Relaxed structures from a DFT study of interstitial Ni in C (Fd-3m)

They can include metastable forms and reference structures, such as a clean host or a free molecule. Learned potentials proposed many of the starting structures, and made any amorphous part.

A periodic cell (C128Ni, charge +2), relaxed in r2SCAN with forces of up to 0.28 eV/Å left:
129
Lattice="7.1195 -7.1195 0 7.1195 0 7.1195 0 -7.1195 7.1195" pbc="T T T"
C 3.103 -2.221 1.338
C 1.324 -0.441 1.333
C 6.686 -5.78 1.355
C 4.896 -3.994 1.352
C 7.556 -8.452 2.227
C 5.787 -6.671 2.234
C 4.005 -4.893 2.233
C 2.22 -3.114 2.231
C 6.672 -7.561 3.119
C 4.896 -5.783 3.119
C 8.45 -5.786 3.123
C 3.112 -4.008 3.116
C 6.682 -4.008 3.12
C 4.907 -2.261 3.093
C 1.32 -2.229 3.118
C 3.031 -0.49 3.06
C 7.567 -10.228 4.008
C 9.323 -8.472 4
C 5.785 -8.447 4.007
C 4.006 -6.671 4.008
C 7.563 -6.671 4.008
C 2.226 -4.895 4.007
C 5.787 -4.895 4.007
C 4.003 -3.127 3.999
C 4.849 -0.634 4.773
C 6.681 -9.331 4.896
C 4.896 -7.56 4.895
C 8.448 -7.556 4.894
C 3.116 -5.783 4.896
C 6.674 -5.781 4.897
C 1.338 -4.003 4.896
C 4.896 -4.007 4.893
C 8.434 -3.978 4.913
C 3.096 -2.248 4.887
C 6.692 -2.24 4.895
C 10.049 -5.617 5.068
C 7.59 -11.994 5.803
C 5.795 -10.203 5.799
C 9.342 -10.239 5.783
C 11.109 -8.493 5.762
C 4.005 -8.446 5.785
C 7.571 -8.448 5.784
C 2.227 -6.672 5.785
C 5.787 -6.672 5.783
C 9.323 -6.662 5.804
C 4.008 -4.895 5.783
C 7.557 -4.888 5.792
C 5.787 -3.118 5.783
C 6.681 -11.115 6.683
C 4.896 -9.33 6.681
C 8.462 -9.341 6.672
C 3.113 -7.562 6.672
C 6.681 -7.561 6.669
C 10.245 -7.555 6.667
C 1.343 -5.783 6.68
C 4.896 -5.785 6.671
C 8.43 -5.768 6.704
C 3.116 -4.007 6.67
C 6.668 -3.999 6.679
C 4.894 -2.231 6.67
C 8.443 -2.21 6.683
C 6.697 -0.463 6.699
C 12.028 -5.761 6.798
C 10.186 -3.924 6.752
C 7.577 -13.789 7.58
C 5.802 -11.991 7.607
C 9.348 -12.013 7.562
C 4.008 -10.207 7.593
C 7.576 -10.228 7.567
C 11.126 -10.236 7.56
C 5.797 -8.458 7.552
C 9.356 -8.452 7.56
C 12.898 -8.457 7.57
C 2.221 -8.447 7.566
C 4.005 -6.678 7.553
C 7.571 -6.675 7.563
C 11.124 -6.676 7.591
C 5.787 -4.895 7.559
C 9.328 -4.88 7.592
C 7.557 -3.109 7.57
C 4.908 -7.579 8.422
C 8.467 -7.563 8.45
C 3.106 -5.791 8.438
C 6.693 -5.784 8.437
C 4.895 -4.005 8.446
C 8.462 -11.125 8.457
C 6.684 -9.345 8.452
C 10.243 -9.344 8.453
C 12.016 -7.567 8.468
C 10.229 -5.779 8.469
C 8.443 -3.998 8.469
C 6.666 -2.223 8.458
C 9.324 -13.797 9.324
C 11.118 -12.027 9.314
C 5.798 -10.246 9.34
C 9.356 -10.238 9.345
C 12.898 -10.23 9.342
C 4.027 -8.492 9.304
C 7.586 -8.461 9.336
C 11.125 -8.451 9.347
C 5.835 -6.699 9.281
C 9.347 -6.673 9.349
C 7.567 -4.894 9.343
C 7.575 -12.013 9.354
C 4.894 -5.853 10.084
C 10.245 -11.129 10.241
C 8.467 -9.348 10.234
C 12.015 -9.333 10.231
C 6.696 -7.578 10.219
C 10.238 -7.561 10.238
C 8.459 -5.784 10.233
C 6.687 -3.989 10.222
C 4.112 -6.987 10.797
C 9.332 -12.003 11.131
C 12.969 -11.953 11.109
C 7.574 -10.236 11.124
C 11.12 -10.209 11.12
C 5.838 -8.52 11.091
C 9.348 -8.45 11.126
C 7.581 -6.678 11.123
Ni 11.761 -13.07 11.983
C 12.012 -11.024 12.027
C 10.229 -9.33 12.019
C 8.461 -7.567 12.015
C 6.743 -5.778 12.024
C 9.326 -10.203 12.919
C 7.571 -8.457 12.905
C 13.034 -13.771 13.021
C 11.044 -11.859 13.029

A periodic cell (C128Ni, charge +2, net moment 2 μB), relaxed in r2SCAN with forces of up to 0.21 eV/Å left:
129
Lattice="7.1195 -7.1195 0 7.1195 0 7.1195 0 -7.1195 7.1195" pbc="T T T"
C 6.684 -5.785 1.349
C 4.894 -3.998 1.347
C 3.11 -2.223 1.337
C 1.331 -0.443 1.335
C 7.559 -8.453 2.227
C 5.786 -6.675 2.231
C 4.005 -4.895 2.231
C 2.222 -3.114 2.231
C 6.674 -7.563 3.117
C 4.897 -5.785 3.117
C 8.448 -5.786 3.117
C 3.116 -4.008 3.116
C 6.677 -4.008 3.117
C 4.902 -2.254 3.097
C 1.328 -2.227 3.117
C 3.053 -0.498 3.056
C 7.573 -10.225 4.007
C 9.327 -8.47 4.003
C 5.784 -8.449 4.005
C 4.007 -6.673 4.007
C 7.561 -6.673 4.006
C 2.23 -4.895 4.006
C 5.785 -4.897 4.006
C 4.005 -3.126 4.001
C 4.87 -0.61 4.81
C 6.68 -9.334 4.893
C 4.896 -7.562 4.895
C 8.448 -7.561 4.893
C 3.12 -5.784 4.895
C 6.673 -5.783 4.897
C 1.347 -3.999 4.895
C 4.897 -4.008 4.893
C 8.431 -3.98 4.905
C 3.103 -2.243 4.889
C 6.69 -2.241 4.895
C 10.045 -5.635 5.037
C 7.597 -11.997 5.798
C 5.792 -10.21 5.797
C 9.345 -10.237 5.785
C 7.566 -8.45 5.785
C 11.112 -8.485 5.774
C 4.005 -8.447 5.785
C 2.231 -6.673 5.785
C 5.785 -6.673 5.783
C 9.313 -6.667 5.806
C 4.008 -4.896 5.783
C 7.554 -4.889 5.79
C 5.785 -3.12 5.783
C 6.682 -11.119 6.678
C 4.893 -9.333 6.681
C 8.459 -9.342 6.671
C 3.116 -7.563 6.673
C 6.677 -7.562 6.671
C 10.237 -7.56 6.67
C 1.349 -5.783 6.681
C 4.897 -5.786 6.672
C 8.431 -5.774 6.7
C 3.119 -4.008 6.672
C 6.67 -4.002 6.678
C 4.896 -2.233 6.673
C 8.446 -2.212 6.681
C 6.707 -0.478 6.703
C 12.033 -5.795 6.794
C 10.183 -3.924 6.756
C 7.58 -13.79 7.58
C 5.798 -11.995 7.594
C 9.349 -12.013 7.564
C 4.001 -10.208 7.592
C 7.572 -10.23 7.566
C 11.125 -10.237 7.562
C 5.792 -8.458 7.555
C 9.349 -8.456 7.562
C 12.901 -8.463 7.573
C 2.223 -8.448 7.566
C 4.006 -6.677 7.556
C 7.565 -6.675 7.565
C 11.119 -6.684 7.591
C 5.785 -4.896 7.56
C 9.324 -4.884 7.594
C 7.559 -3.112 7.568
C 4.902 -7.579 8.43
C 3.108 -5.79 8.442
C 6.689 -5.785 8.44
C 4.896 -4.004 8.448
C 8.459 -11.127 8.455
C 6.681 -9.346 8.452
C 10.241 -9.345 8.453
C 8.463 -7.563 8.451
C 12.017 -7.572 8.467
C 10.23 -5.782 8.467
C 8.446 -3.999 8.467
C 6.672 -2.224 8.456
C 9.328 -13.795 9.329
C 7.569 -12.012 9.35
C 11.116 -12.021 9.322
C 5.793 -10.244 9.34
C 9.348 -10.235 9.341
C 12.901 -10.226 9.337
C 4.011 -8.489 9.31
C 7.58 -8.461 9.337
C 11.124 -8.454 9.346
C 5.825 -6.701 9.293
C 9.347 -6.676 9.347
C 7.573 -4.895 9.338
C 4.91 -5.826 10.099
C 10.236 -11.124 10.237
C 8.463 -9.347 10.235
C 12.015 -9.334 10.229
C 6.696 -7.576 10.225
C 10.239 -7.562 10.236
C 8.466 -5.784 10.231
C 6.701 -3.979 10.209
C 4.071 -6.946 10.87
C 9.313 -11.993 11.123
C 12.995 -11.952 11.074
C 7.566 -10.234 11.123
C 11.112 -10.205 11.114
C 5.829 -8.511 11.1
C 9.347 -8.45 11.123
C 7.591 -6.683 11.12
Ni 11.811 -12.983 11.997
C 12.003 -11.017 12.016
C 10.226 -9.328 12.018
C 8.467 -7.569 12.016
C 6.771 -5.779 12.026
C 9.321 -10.202 12.915
C 7.575 -8.462 12.904
C 13.036 -13.81 13.009
C 10.98 -11.858 13.016

A periodic cell (C128Ni, charge +4, net moment 2 μB), relaxed in r2SCAN with forces of up to 0.21 eV/Å left:
129
Lattice="7.1195 -7.1195 0 7.1195 0 7.1195 0 -7.1195 7.1195" pbc="T T T"
C 6.677 -5.788 1.347
C 4.89 -3.998 1.347
C 3.103 -2.22 1.34
C 1.324 -0.443 1.336
C 7.565 -8.454 2.227
C 5.79 -6.675 2.231
C 4.01 -4.894 2.233
C 2.227 -3.113 2.233
C 6.67 -7.562 3.118
C 4.89 -5.785 3.12
C 8.444 -5.786 3.12
C 3.111 -4.006 3.118
C 6.677 -4.01 3.118
C 4.904 -2.254 3.099
C 1.327 -2.224 3.119
C 3.046 -0.496 3.069
C 7.581 -10.221 4.008
C 9.334 -8.472 4.006
C 5.792 -8.449 4.005
C 4.012 -6.675 4.006
C 7.566 -6.673 4.007
C 2.234 -4.895 4.006
C 5.792 -4.896 4.006
C 4.013 -3.126 4.002
C 4.902 -0.588 4.849
C 6.68 -9.331 4.894
C 4.891 -7.561 4.895
C 8.446 -7.56 4.894
C 3.111 -5.784 4.895
C 6.668 -5.782 4.897
C 1.341 -3.998 4.897
C 4.892 -4.009 4.896
C 8.426 -3.977 4.912
C 3.105 -2.24 4.89
C 6.688 -2.241 4.897
C 10.027 -5.619 5.064
C 7.596 -12 5.801
C 5.8 -10.207 5.803
C 9.351 -10.237 5.785
C 7.574 -8.45 5.785
C 11.118 -8.482 5.777
C 4.01 -8.447 5.784
C 2.235 -6.674 5.785
C 5.793 -6.674 5.783
C 9.321 -6.674 5.803
C 4.012 -4.897 5.783
C 7.558 -4.886 5.793
C 5.79 -3.117 5.784
C 6.676 -11.12 6.68
C 4.889 -9.333 6.682
C 8.455 -9.344 6.674
C 3.111 -7.564 6.673
C 6.677 -7.562 6.67
C 10.236 -7.561 6.675
C 1.34 -5.785 6.681
C 4.893 -5.784 6.67
C 8.427 -5.767 6.703
C 3.112 -4.006 6.674
C 6.662 -4.001 6.679
C 4.891 -2.234 6.678
C 8.441 -2.211 6.684
C 6.697 -0.471 6.701
C 12.005 -5.787 6.784
C 10.177 -3.919 6.761
C 7.578 -13.792 7.575
C 5.797 -12.002 7.589
C 9.349 -12.015 7.56
C 4.008 -10.207 7.593
C 7.575 -10.234 7.567
C 11.128 -10.238 7.564
C 5.801 -8.46 7.551
C 9.353 -8.456 7.562
C 12.904 -8.462 7.572
C 2.226 -8.447 7.567
C 4.011 -6.678 7.551
C 7.574 -6.677 7.565
C 11.117 -6.684 7.594
C 5.791 -4.896 7.562
C 9.325 -4.882 7.601
C 7.563 -3.111 7.57
C 4.902 -7.584 8.421
C 3.099 -5.792 8.435
C 6.689 -5.784 8.439
C 4.89 -4.005 8.447
C 8.456 -11.127 8.456
C 6.678 -9.349 8.451
C 10.234 -9.344 8.455
C 8.459 -7.566 8.452
C 12.011 -7.572 8.468
C 10.223 -5.78 8.473
C 8.442 -3.996 8.47
C 6.666 -2.223 8.457
C 9.332 -13.794 9.327
C 7.573 -12.014 9.347
C 11.113 -12.025 9.311
C 5.801 -10.248 9.34
C 9.354 -10.238 9.344
C 12.904 -10.228 9.337
C 4.031 -8.494 9.305
C 7.585 -8.463 9.336
C 11.13 -8.455 9.347
C 5.837 -6.705 9.285
C 9.35 -6.675 9.348
C 7.578 -4.894 9.339
C 4.876 -5.862 10.07
C 10.235 -11.127 10.239
C 8.46 -9.348 10.234
C 12.013 -9.333 10.229
C 6.696 -7.578 10.22
C 10.231 -7.563 10.236
C 8.459 -5.783 10.232
C 6.698 -3.981 10.208
C 4.102 -6.958 10.826
C 9.32 -11.996 11.128
C 13.024 -11.927 11.106
C 7.573 -10.233 11.122
C 11.119 -10.207 11.116
C 5.835 -8.51 11.094
C 9.352 -8.451 11.124
C 7.592 -6.682 11.116
Ni 11.785 -12.944 11.942
C 12.018 -11.01 12.009
C 10.223 -9.33 12.02
C 8.46 -7.568 12.016
C 6.761 -5.778 12.021
C 9.325 -10.201 12.918
C 7.577 -8.459 12.905
C 13.001 -13.837 12.97
C 10.984 -11.887 13.053

A periodic cell (C128Ni), relaxed in r2SCAN with forces of up to 0.29 eV/Å left:
129
Lattice="7.1195 -7.1195 0 7.1195 0 7.1195 0 -7.1195 7.1195" pbc="T T T"
C 6.683 -5.786 1.346
C 4.895 -3.998 1.346
C 3.119 -2.228 1.333
C 1.335 -0.445 1.333
C 7.563 -8.455 2.224
C 5.784 -6.676 2.229
C 4.003 -4.895 2.23
C 2.224 -3.116 2.224
C 6.674 -7.565 3.115
C 4.896 -5.786 3.117
C 8.444 -5.786 3.107
C 3.117 -4.006 3.115
C 6.674 -4.006 3.117
C 1.336 -2.226 3.115
C 4.893 -2.236 3.107
C 3.066 -0.493 3.068
C 7.581 -10.217 3.996
C 5.785 -8.451 4.004
C 9.325 -8.473 3.996
C 4.004 -6.674 4.007
C 7.559 -6.677 4.004
C 2.229 -4.894 4.004
C 5.782 -4.896 4.006
C 4.002 -3.12 4.005
C 6.684 -9.334 4.894
C 4.896 -7.563 4.895
C 8.444 -7.574 4.894
C 3.117 -5.785 4.896
C 6.674 -5.785 4.894
C 10.118 -5.794 4.892
C 1.347 -3.996 4.894
C 4.895 -4.007 4.895
C 8.445 -3.998 4.895
C 3.106 -2.237 4.894
C 6.681 -2.234 4.896
C 4.885 -0.566 4.896
C 7.595 -12.004 5.795
C 5.792 -10.205 5.793
C 9.344 -10.235 5.784
C 4.003 -8.451 5.785
C 7.562 -8.453 5.784
C 11.114 -8.485 5.794
C 2.229 -6.676 5.786
C 5.783 -6.673 5.784
C 9.314 -6.683 5.793
C 4.004 -4.896 5.785
C 7.559 -4.895 5.785
C 5.784 -3.119 5.786
C 6.676 -11.123 6.676
C 4.895 -9.334 6.683
C 8.455 -9.344 6.675
C 3.117 -7.565 6.674
C 6.674 -7.563 6.674
C 10.235 -7.565 6.675
C 1.347 -5.785 6.683
C 4.895 -5.785 6.673
C 8.445 -5.785 6.682
C 3.115 -4.006 6.675
C 6.675 -4.006 6.674
C 10.2 -3.97 6.711
C 4.895 -2.236 6.684
C 8.457 -2.226 6.672
C 6.716 -0.485 6.717
C 12.021 -5.789 6.788
C 7.579 -13.802 7.58
C 5.791 -12.007 7.594
C 9.344 -12.016 7.564
C 3.997 -10.223 7.577
C 7.564 -10.233 7.567
C 11.124 -10.236 7.564
C 2.224 -8.456 7.563
C 5.782 -8.453 7.564
C 9.343 -8.455 7.566
C 12.91 -8.469 7.579
C 4.002 -6.676 7.56
C 7.562 -6.673 7.564
C 11.117 -6.683 7.593
C 5.784 -4.893 7.56
C 9.331 -4.889 7.577
C 7.564 -3.115 7.563
C 4.893 -7.573 8.444
C 3.107 -5.786 8.444
C 6.682 -5.784 8.444
C 4.896 -3.996 8.444
C 8.455 -11.125 8.456
C 6.673 -9.343 8.457
C 10.236 -9.345 8.456
C 8.454 -7.563 8.456
C 12.015 -7.574 8.466
C 10.228 -5.784 8.464
C 8.457 -4.007 8.453
C 6.675 -2.225 8.453
C 9.326 -13.803 9.328
C 7.562 -12.016 9.346
C 11.115 -12.007 9.316
C 5.782 -10.236 9.347
C 9.343 -10.234 9.346
C 12.911 -10.219 9.329
C 3.995 -8.472 9.327
C 7.562 -8.453 9.347
C 11.124 -8.454 9.347
C 5.788 -6.68 9.317
C 9.344 -6.673 9.346
C 7.579 -4.887 9.329
C 4.894 -5.781 10.11
C 10.237 -11.126 10.236
C 8.454 -9.344 10.237
C 12.016 -9.334 10.226
C 6.672 -7.562 10.238
C 10.235 -7.563 10.236
C 8.465 -5.783 10.228
C 6.722 -3.958 10.19
C 10.993 -13.914 11.022
C 13.017 -11.888 11.031
C 9.317 -12.009 11.118
C 7.561 -10.236 11.126
C 11.118 -10.207 11.118
C 5.787 -8.481 11.12
C 9.344 -8.453 11.127
C 7.589 -6.678 11.121
Ni 12.017 -12.924 11.97
C 12.026 -11.009 12.009
C 10.228 -9.336 12.016
C 8.464 -7.571 12.016
C 6.793 -5.775 12.019
C 9.331 -10.224 12.91
C 7.577 -8.468 12.911
C 12.998 -13.883 13.027
C 11.033 -11.923 13.008

A periodic cell (C128Ni, charge +1, net moment 1 μB), relaxed in r2SCAN with forces of up to 0.29 eV/Å left:
129
Lattice="7.1195 -7.1195 0 7.1195 0 7.1195 0 -7.1195 7.1195" pbc="T T T"
C 3.11 -2.227 1.333
C 1.331 -0.441 1.335
C 6.687 -5.78 1.354
C 4.897 -3.994 1.351
C 7.558 -8.453 2.227
C 5.787 -6.672 2.233
C 4.005 -4.893 2.232
C 2.219 -3.114 2.23
C 3.052 -0.502 3.048
C 6.675 -7.561 3.119
C 4.897 -5.784 3.119
C 8.454 -5.785 3.12
C 3.113 -4.008 3.116
C 6.682 -4.008 3.118
C 4.905 -2.258 3.093
C 1.326 -2.228 3.119
C 7.567 -10.228 4.006
C 9.327 -8.468 3.999
C 5.785 -8.448 4.006
C 4.005 -6.672 4.007
C 7.563 -6.671 4.007
C 2.226 -4.895 4.007
C 5.786 -4.895 4.006
C 4.004 -3.127 3.999
C 4.865 -0.629 4.784
C 6.681 -9.332 4.896
C 4.896 -7.56 4.895
C 8.453 -7.557 4.893
C 3.117 -5.784 4.895
C 6.675 -5.782 4.897
C 1.342 -4 4.896
C 4.897 -4.008 4.894
C 8.436 -3.982 4.904
C 3.1 -2.245 4.888
C 6.692 -2.241 4.892
C 10.057 -5.632 5.046
C 7.59 -11.996 5.798
C 5.792 -10.206 5.797
C 9.342 -10.238 5.782
C 11.111 -8.489 5.763
C 4.004 -8.447 5.785
C 7.57 -8.447 5.783
C 2.228 -6.673 5.785
C 5.786 -6.672 5.783
C 9.315 -6.659 5.809
C 4.006 -4.895 5.783
C 7.555 -4.887 5.791
C 5.786 -3.118 5.782
C 6.681 -11.115 6.682
C 4.896 -9.332 6.681
C 8.462 -9.34 6.671
C 3.115 -7.563 6.672
C 6.681 -7.561 6.67
C 10.245 -7.555 6.665
C 1.345 -5.782 6.68
C 4.897 -5.784 6.67
C 8.433 -5.774 6.7
C 3.117 -4.005 6.672
C 6.67 -4.001 6.677
C 10.19 -3.928 6.749
C 4.896 -2.23 6.67
C 8.445 -2.211 6.68
C 6.706 -0.466 6.705
C 12.034 -5.763 6.799
C 7.579 -13.793 7.582
C 5.799 -11.99 7.606
C 9.347 -12.014 7.563
C 4 -10.209 7.59
C 7.573 -10.229 7.566
C 11.126 -10.235 7.561
C 5.792 -8.457 7.553
C 9.354 -8.451 7.559
C 12.9 -8.458 7.571
C 2.22 -8.449 7.565
C 4.006 -6.677 7.554
C 7.568 -6.671 7.564
C 11.125 -6.675 7.59
C 5.786 -4.895 7.56
C 9.325 -4.88 7.593
C 7.557 -3.11 7.569
C 4.905 -7.58 8.425
C 3.108 -5.79 8.44
C 6.692 -5.786 8.436
C 4.896 -4.005 8.447
C 8.462 -11.125 8.456
C 6.683 -9.345 8.452
C 10.243 -9.343 8.453
C 8.464 -7.562 8.45
C 12.017 -7.567 8.466
C 10.229 -5.779 8.468
C 8.444 -4 8.469
C 6.669 -2.224 8.457
C 9.327 -13.798 9.328
C 11.119 -12.026 9.318
C 5.793 -10.244 9.34
C 9.353 -10.236 9.344
C 12.899 -10.229 9.341
C 4.008 -8.493 9.303
C 7.581 -8.459 9.338
C 11.125 -8.452 9.347
C 5.827 -6.694 9.284
C 9.345 -6.673 9.348
C 7.566 -4.894 9.343
C 7.573 -12.014 9.353
C 4.907 -5.844 10.091
C 10.243 -11.129 10.24
C 8.464 -9.347 10.235
C 12.015 -9.334 10.232
C 6.693 -7.575 10.222
C 10.237 -7.561 10.236
C 8.46 -5.784 10.234
C 6.689 -3.988 10.221
C 4.095 -6.955 10.821
C 9.322 -11.995 11.132
C 12.963 -11.961 11.101
C 7.57 -10.235 11.126
C 11.117 -10.209 11.12
C 5.829 -8.518 11.095
C 9.345 -8.45 11.125
C 7.58 -6.679 11.123
Ni 11.769 -13.07 12.01
C 12.007 -11.028 12.025
C 10.228 -9.329 12.018
C 8.461 -7.566 12.016
C 6.75 -5.775 12.03
C 9.323 -10.204 12.919
C 7.57 -8.459 12.906
C 13.037 -13.783 13.02
C 11.026 -11.854 13.023

A periodic cell (C128Ni, charge +3, net moment 1 μB), relaxed in r2SCAN with forces of up to 0.25 eV/Å left:
129
Lattice="7.1195 -7.1195 0 7.1195 0 7.1195 0 -7.1195 7.1195" pbc="T T T"
C 6.681 -5.784 1.349
C 4.892 -3.996 1.349
C 3.1 -2.221 1.339
C 1.322 -0.443 1.332
C 7.557 -8.453 2.226
C 5.786 -6.673 2.232
C 4.007 -4.894 2.232
C 2.222 -3.114 2.233
C 6.67 -7.562 3.117
C 4.896 -5.784 3.119
C 8.444 -5.786 3.12
C 3.113 -4.008 3.116
C 6.678 -4.009 3.118
C 4.903 -2.259 3.095
C 1.32 -2.229 3.117
C 3.026 -0.49 3.059
C 7.571 -10.226 4.01
C 9.323 -8.474 4.002
C 5.785 -8.448 4.006
C 4.008 -6.673 4.007
C 7.56 -6.672 4.007
C 2.231 -4.895 4.007
C 5.787 -4.895 4.007
C 4.006 -3.127 4
C 4.845 -0.629 4.773
C 6.679 -9.332 4.894
C 4.895 -7.56 4.895
C 8.444 -7.557 4.892
C 3.118 -5.785 4.895
C 6.67 -5.782 4.898
C 1.345 -3.999 4.894
C 4.895 -4.009 4.894
C 8.428 -3.977 4.915
C 3.097 -2.247 4.886
C 6.691 -2.241 4.898
C 10.035 -5.617 5.06
C 7.603 -11.988 5.805
C 5.797 -10.207 5.798
C 9.347 -10.236 5.786
C 11.112 -8.488 5.766
C 4.006 -8.447 5.785
C 7.57 -8.449 5.785
C 2.233 -6.672 5.786
C 5.787 -6.673 5.784
C 9.321 -6.668 5.803
C 4.008 -4.895 5.784
C 7.554 -4.888 5.793
C 5.786 -3.119 5.783
C 6.683 -11.115 6.68
C 4.893 -9.331 6.682
C 8.459 -9.341 6.671
C 3.115 -7.563 6.674
C 6.678 -7.561 6.671
C 10.239 -7.558 6.67
C 1.346 -5.783 6.68
C 4.895 -5.785 6.671
C 8.427 -5.766 6.704
C 3.117 -4.007 6.672
C 6.665 -3.999 6.681
C 4.893 -2.231 6.67
C 8.443 -2.21 6.684
C 6.695 -0.471 6.696
C 12.023 -5.777 6.79
C 10.18 -3.922 6.758
C 7.58 -13.785 7.579
C 5.803 -11.99 7.598
C 9.351 -12.011 7.564
C 4.008 -10.206 7.592
C 7.576 -10.228 7.568
C 11.127 -10.236 7.562
C 5.798 -8.459 7.552
C 9.353 -8.454 7.561
C 12.899 -8.459 7.57
C 2.223 -8.446 7.566
C 4.008 -6.678 7.554
C 7.571 -6.677 7.564
C 11.123 -6.681 7.59
C 5.786 -4.896 7.561
C 9.327 -4.882 7.595
C 7.559 -3.11 7.57
C 4.906 -7.58 8.425
C 3.105 -5.79 8.439
C 6.69 -5.782 8.44
C 4.893 -4.006 8.448
C 8.459 -11.125 8.456
C 6.684 -9.345 8.452
C 10.24 -9.345 8.452
C 8.464 -7.564 8.451
C 12.015 -7.571 8.466
C 10.229 -5.78 8.469
C 8.443 -3.996 8.47
C 6.667 -2.223 8.457
C 9.323 -13.794 9.323
C 11.116 -12.027 9.32
C 5.8 -10.245 9.339
C 9.353 -10.236 9.344
C 12.9 -10.229 9.339
C 4.029 -8.493 9.304
C 7.587 -8.461 9.338
C 11.126 -8.454 9.347
C 5.837 -6.705 9.287
C 9.35 -6.675 9.348
C 7.574 -4.895 9.342
C 7.572 -12.011 9.351
C 4.891 -5.851 10.092
C 10.238 -11.126 10.239
C 8.464 -9.348 10.235
C 12.014 -9.335 10.23
C 6.698 -7.577 10.223
C 10.238 -7.563 10.236
C 8.464 -5.784 10.232
C 6.691 -3.985 10.215
C 4.095 -6.988 10.818
C 9.324 -11.999 11.124
C 12.995 -11.95 11.102
C 7.573 -10.237 11.122
C 11.117 -10.209 11.118
C 5.842 -8.517 11.095
C 9.35 -8.451 11.124
C 7.592 -6.68 11.123
Ni 11.784 -13.024 11.978
C 12.006 -11.024 12.023
C 10.227 -9.329 12.02
C 8.465 -7.569 12.017
C 6.766 -5.774 12.029
C 9.325 -10.203 12.918
C 7.577 -8.459 12.904
C 13.047 -13.771 13.019
C 11.014 -11.863 13.025

A periodic cell (C128Ni, charge +3, net moment 3 μB), relaxed in r2SCAN with forces of up to 0.26 eV/Å left:
129
Lattice="7.1195 -7.1195 0 7.1195 0 7.1195 0 -7.1195 7.1195" pbc="T T T"
C 6.681 -5.787 1.348
C 4.891 -3.998 1.346
C 3.107 -2.223 1.338
C 1.331 -0.445 1.337
C 7.564 -8.453 2.227
C 5.788 -6.675 2.231
C 4.008 -4.895 2.232
C 2.226 -3.113 2.232
C 6.672 -7.562 3.118
C 4.893 -5.784 3.119
C 8.447 -5.787 3.114
C 3.113 -4.007 3.117
C 6.677 -4.009 3.115
C 1.329 -2.224 3.117
C 4.899 -2.248 3.1
C 3.059 -0.498 3.058
C 7.578 -10.223 4.006
C 9.332 -8.47 4.006
C 5.788 -8.45 4.005
C 4.009 -6.675 4.005
C 7.565 -6.673 4.006
C 2.232 -4.896 4.005
C 5.79 -4.896 4.005
C 4.008 -3.124 4.003
C 4.886 -0.595 4.844
C 6.678 -9.334 4.893
C 4.892 -7.561 4.895
C 8.448 -7.563 4.893
C 3.113 -5.784 4.896
C 6.671 -5.784 4.896
C 1.343 -3.998 4.895
C 4.893 -4.009 4.894
C 8.432 -3.984 4.904
C 3.104 -2.241 4.891
C 6.689 -2.242 4.896
C 10.052 -5.648 5.023
C 7.594 -12.001 5.795
C 5.793 -10.213 5.795
C 9.347 -10.238 5.784
C 7.57 -8.452 5.785
C 11.113 -8.485 5.784
C 4.007 -8.448 5.785
C 2.232 -6.675 5.784
C 5.79 -6.674 5.784
C 9.315 -6.672 5.806
C 4.01 -4.897 5.783
C 7.559 -4.889 5.79
C 5.788 -3.12 5.784
C 6.677 -11.122 6.677
C 4.891 -9.334 6.681
C 8.456 -9.344 6.673
C 3.113 -7.563 6.674
C 6.676 -7.564 6.671
C 10.235 -7.561 6.672
C 1.344 -5.785 6.681
C 4.893 -5.786 6.671
C 8.432 -5.775 6.697
C 3.114 -4.006 6.673
C 6.668 -4.004 6.676
C 4.894 -2.235 6.677
C 8.446 -2.216 6.682
C 6.713 -0.487 6.709
C 12.037 -5.81 6.793
C 10.178 -3.923 6.761
C 7.582 -13.793 7.58
C 5.796 -11.998 7.59
C 9.349 -12.015 7.562
C 4.005 -10.207 7.593
C 7.571 -10.233 7.564
C 11.126 -10.237 7.562
C 5.795 -8.458 7.557
C 9.35 -8.455 7.561
C 12.904 -8.467 7.576
C 2.226 -8.449 7.566
C 4.01 -6.677 7.557
C 7.568 -6.676 7.565
C 11.118 -6.685 7.592
C 5.789 -4.896 7.56
C 9.323 -4.885 7.596
C 7.562 -3.112 7.569
C 4.899 -7.579 8.434
C 3.108 -5.789 8.442
C 6.688 -5.784 8.438
C 4.894 -4.002 8.445
C 8.456 -11.126 8.454
C 6.679 -9.348 8.451
C 10.234 -9.345 8.452
C 8.458 -7.565 8.452
C 12.014 -7.574 8.468
C 10.226 -5.781 8.468
C 8.446 -3.998 8.466
C 6.671 -2.225 8.457
C 9.333 -13.793 9.329
C 7.57 -12.014 9.346
C 11.117 -12.016 9.319
C 5.794 -10.241 9.341
C 9.349 -10.236 9.341
C 12.903 -10.224 9.334
C 4.013 -8.488 9.312
C 7.578 -8.461 9.338
C 11.125 -8.455 9.344
C 5.823 -6.699 9.297
C 9.348 -6.676 9.346
C 7.578 -4.895 9.335
C 4.918 -5.806 10.101
C 10.232 -11.125 10.233
C 8.458 -9.347 10.233
C 12.012 -9.332 10.227
C 6.691 -7.575 10.225
C 10.232 -7.563 10.236
C 8.461 -5.784 10.232
C 6.707 -3.97 10.202
C 4.059 -6.925 10.896
C 13.002 -11.945 11.049
C 9.313 -11.993 11.117
C 7.568 -10.234 11.122
C 11.111 -10.204 11.11
C 5.825 -8.505 11.103
C 9.347 -8.452 11.123
C 7.59 -6.686 11.117
Ni 11.847 -12.948 12.004
C 11.997 -11.015 12.011
C 10.223 -9.329 12.017
C 8.461 -7.569 12.016
C 6.769 -5.781 12.022
C 9.321 -10.202 12.914
C 7.579 -8.466 12.905
C 13.026 -13.842 13.008
C 10.958 -11.856 13.009
